Tetragonal Pb2Sn3ZnTe6 from first principles

The starting structure is that of PbSnTe2 (P4/mmm), with 1/3 of the Pb replaced by Zn in one ordered arrangement.

r2SCAN: meta-GGA DFT (our DFT code), gave the structure
PBEsol: plane-wave DFT (our DFT code), relaxed for itself
PET-MAD-S 1.6: machine-learned potential, relaxed for itself

Computing times, on virtual CPUs of a shared Intel Xeon (Granite Rapids) server
Method | k-points | One run
r2SCAN (our DFT code) | 7×7×2 | 2.5 min on 2 CPUs
r2SCAN (GPAW) | 7×7×2 | not given
PBEsol (our DFT code) | 7×7×2 | 2.6 min on 1 CPU
r2SCAN+rVV10 (our DFT code) | 7×7×2 | 2 min on 2 CPUs
HSE06 (VASP) | 4×4×1 | not given
PET-MAD-S 1.6 | n/a | under 1 s on 1 CPU
One run is the wall time to compute the 12-atom cell from scratch, at fixed geometry with those k-points, plus any analysis of its bands, orbitals and charges, which differs between methods.

A machine-learned potential finds that this structure, once disturbed, distorts and gains at least 29 meV per atom.

The crystal is tetragonal (P4/mmm). Its primitive cell in extended XYZ format, in Å:
12
Lattice="4.5158 0 0 0 4.5158 0 0 0 18.8151" pbc="T T T"
Zn 0 0 0
Sn 2.258 2.258 2.971
Sn 2.258 2.258 9.408
Sn 2.258 2.258 15.844
Te 0 0 2.775
Te 2.258 2.258 0
Te 0 0 9.408
Te 2.258 2.258 6.245
Te 0 0 16.041
Te 2.258 2.258 12.57
Pb 0 0 6.174
Pb 0 0 12.641

Zn has 6 Te at 2.77 to 3.19 Å; Sn has 6 Te at 2.97 to 3.27 Å.

Method | Formation energy (eV/atom) | Volume per atom (Å³) | Bulk modulus (GPa)
r2SCAN | −0.307 | 31.97 | n/a
PBEsol | −0.262 | 30.64 | n/a
PET-MAD-S 1.6 | −0.327 | 32.04 | 38

It has no band gap in r2SCAN.

At 0 K, PET-MAD-S 1.6 finds it unstable, with imaginary vibration at the zone centre (down to 102i cm⁻¹).